Relaxed structures: YbRu2Si2

The outermost plane of Ru on both faces of a (100) film of YbRu2Si2 was replaced by Fe, Co or Au. The film has 20 atoms in its cell. They relaxed, at the in-plane lattice that an earlier step gave it.

A (100) film of YbRu2Si2, about 8 Å thick, relaxed in PBEsol:
20
Lattice="9.5234 0 0 0 4.1302 0 0 0 19.1948" pbc="T T F"
Ru 2.404 0 6.548
Ru 7.12 0 6.548
Si 1.284 2.065 6.496
Si 8.24 2.065 6.496
Yb 4.762 2.065 6.581
Yb 0 0 8.492
Si 3.526 0 8.581
Si 5.998 0 8.581
Ru 2.388 2.065 8.573
Ru 7.135 2.065 8.573
Ru 2.373 0 10.622
Ru 7.15 0 10.622
Si 1.236 2.065 10.613
Si 8.287 2.065 10.613
Yb 4.762 2.065 10.703
Yb 0 0 12.614
Ru 2.358 2.065 12.647
Ru 7.165 2.065 12.647
Si 3.478 0 12.699
Si 6.045 0 12.699

A (100) film of YbRu2Si2, about 8 Å thick, with Fe for the outermost Ru, spin-polarized, relaxed in PBEsol:
20
Lattice="9.5234 0 0 0 4.1302 0 0 0 19.2038" pbc="T T F"
Si 1.25 2.065 6.495
Si 8.274 2.065 6.495
Yb 4.762 2.065 6.724
Fe 2.281 0 6.785
Fe 7.242 0 6.785
Yb 0 0 8.505
Ru 2.413 2.065 8.544
Ru 7.111 2.065 8.544
Si 3.574 0 8.664
Si 5.95 0 8.664
Si 1.188 2.065 10.54
Si 8.335 2.065 10.54
Ru 2.349 0 10.66
Ru 7.174 0 10.66
Yb 4.762 2.065 10.699
Fe 2.48 2.065 12.418
Fe 7.043 2.065 12.418
Yb 0 0 12.48
Si 3.512 0 12.709
Si 6.011 0 12.709

A (100) film of YbRu2Si2, about 8 Å thick, with Co for the outermost Ru, spin-polarized, relaxed in PBEsol:
20
Lattice="9.5234 0 0 0 4.1302 0 0 0 19.2038" pbc="T T F"
Si 1.29 2.065 6.522
Si 8.233 2.065 6.522
Yb 4.762 2.065 6.692
Co 2.274 0 6.78
Co 7.25 0 6.78
Yb 0 0 8.495
Si 3.543 0 8.607
Si 5.98 0 8.607
Ru 2.407 2.065 8.573
Ru 7.116 2.065 8.573
Ru 2.354 0 10.631
Ru 7.169 0 10.631
Si 1.219 2.065 10.597
Si 8.305 2.065 10.597
Yb 4.762 2.065 10.709
Co 2.488 2.065 12.424
Co 7.036 2.065 12.424
Yb 0 0 12.511
Si 3.472 0 12.682
Si 6.052 0 12.682

A (100) film of YbRu2Si2, about 8 Å thick, with Au for the outermost Ru, relaxed in PBEsol:
20
Lattice="9.5234 0 0 0 4.1302 0 0 0 19.2038" pbc="T T F"
Si 1.193 2.065 6.394
Si 8.331 2.065 6.394
Au 2.331 0 6.573
Au 7.192 0 6.573
Yb 4.762 2.065 6.707
Ru 2.411 2.065 8.529
Ru 7.112 2.065 8.529
Yb 0 0 8.565
Si 3.576 0 8.71
Si 5.948 0 8.71
Si 1.186 2.065 10.494
Si 8.338 2.065 10.494
Yb 4.762 2.065 10.639
Ru 2.35 0 10.675
Ru 7.173 0 10.675
Yb 0 0 12.497
Au 2.431 2.065 12.631
Au 7.093 2.065 12.631
Si 3.569 0 12.81
Si 5.955 0 12.81
